Crystal record: KSrP (R-3m)

This crystal was derived from NaSrP (R-3m) by replacing Na by K.

How was it computed?
VASP relaxed the cell in r2SCAN, with PBE PAW potentials (P, K_sv, Sr_sv), a 520 eV cutoff, Gaussian smearing of 0.1 eV. That geometry also served for G0W0@r2SCAN (VASP).

Computing times, on virtual CPUs of a shared Intel Xeon server
Method | k-points | One run
r2SCAN (VASP) | 8×8×8 | not given
MS2 (GPAW) | 8×8×8 | 13 min on 6 CPUs
PBE0-1/3 (VASP) | 5×5×5 | not given
HSE06 (VASP) | 5×5×5 | not given
G0W0@r2SCAN (VASP) | 4×4×4 | not given
evGW@r2SCAN (VASP) | 2×2×2 | not given
One run is the wall time to compute the 6-atom cell from scratch, at fixed geometry with those k-points, plus any analysis of its bands, orbitals and charges, which differs between methods.

The G0W0@r2SCAN gap is rough, as its basis and k-mesh aren't fully converged. The formation energy's elemental references include orthorhombic P. For the thermal conductivity, force constants were fitted to randomly displaced supercells, with k-meshes of their own, for the phonons' Boltzmann equation with three-phonon, four-phonon and isotope scattering. The crystal is perfect, ordered and at its 0 K volume, and conduction and scattering by electrons are left out. With r2SCAN or PBEsol, half of about 90 measured crystals came within a fifth and nine in ten within a factor of 2, not counting the softest and most anharmonic, for which no value is given. Heat that tunnels between modes is added, by Wigner's formula. Where no program gave Born charges under r2SCAN, PBEsol's were used, which in eleven tests changed a value by up to 4%. A learned potential lacks long-range dipole forces, and is typically 10 to 25% from DFT.

Where are the atoms?
{"space_group": "R-3m (No. 166, hexagonal axes)", "abc_angstrom": [5.327, 5.327, 25.196], "angles": [90, 90, 120], "sites": [["K", "6c", 0, 0, 0.1359], ["P", "3a", 0, 0, 0], ["P", "3b", 0, 0, 0.5], ["Sr", "6c", 0, 0, 0.3828]]}

What does the calculation predict?
Band gap (eV): r2SCAN gives 0.97, G0W0@r2SCAN gives 1.46
Formation energy (eV/atom): r2SCAN gives −0.800
Volume per atom (Å³): r2SCAN gives 34.39
Mean lattice thermal conductivity at 300 K (W/(m K)): r2SCAN gives 2.17

In r2SCAN the gap is indirect; the valence edge is mainly P p; the conduction edge is mainly P s and Sr s. evGW@r2SCAN tends to overestimate gaps. The self-consistent evGW@r2SCAN in the program VASP gives a band gap of 1.63 eV. PBE0-1/3 typically makes a semiconductor's gap 1.1 eV too wide. The hybrid PBE0-1/3 in the program VASP disagrees on the band gap, giving 2.24 eV. LDA in the program Quantum ESPRESSO disagrees on the band gap, giving 0.47 eV.

What is known of its stability?
At 0 K, r2SCAN finds no imaginary vibration at the zone centre.